Trigonal Pt2PdIn4 from first principles

The starting structure is a calculated one from the Alexandria database (agm002307719).

How was it computed?
r2SCAN: meta-GGA DFT (our DFT code), gave the structure
PBEsol: plane-wave DFT (our DFT code), relaxed for itself
PET-OMAD-S: machine-learned potential, relaxed for itself

Computing times, on virtual CPUs of a shared AMD EPYC server
Method | k-points | One run
r2SCAN (our DFT code) | 10×10×10 | 55 s on 2 CPUs
r2SCAN (VASP) | 10×10×10 | not given
PBEsol (our DFT code) | 10×10×10 | 67 s on 1 CPU
r2SCAN+rVV10 (our DFT code) | 10×10×10 | 56 s on 1 CPU
HSE06 (our DFT code) | 10×10×10 | 49 s on 16 CPUs
HISS (our DFT code) | 10×10×10 | 65 s on 16 CPUs
PET-OMAD-S | n/a | under 1 s on 1 CPU
One run is the wall time to compute the 7-atom cell from scratch, at fixed geometry with those k-points, plus any analysis of its bands, orbitals and charges, which differs between methods.

The density of states is a broadened average over interpolated bands, and can be 20% or more from the value at the Fermi level itself.

Where are the atoms?
Trigonal, R-3m (No. 166, hexagonal axes), with a = 4.214 Å, c = 28.846 Å
Pd 3a (0, 0, 0)
In 6c (0, 0, 0.1973), 6c (0, 0, 0.3813)
Pt 6c (0, 0, 0.0963)

What does the calculation predict?
Formation energy (eV/atom): r2SCAN gives −0.529, PBEsol gives −0.417, PET-OMAD-S gives −0.412
Volume per atom (Å³): r2SCAN gives 21.12, PBEsol gives 20.75, PET-OMAD-S gives 20.80
Bulk modulus (GPa): PBEsol gives 107, PET-OMAD-S gives 103
Density of states at E_F (states/eV per atom): r2SCAN gives 0.43, PBEsol gives 0.45
Shear modulus (GPa): PBEsol gives 17, PET-OMAD-S gives 19
Highest phonon at Γ (cm⁻¹): PBEsol gives 174, PET-OMAD-S gives 178

It has no band gap in r2SCAN. It has none in HSE06 or HISS either.

What is known of its stability?
At 0 K, PBEsol finds no imaginary vibration at the zone centre.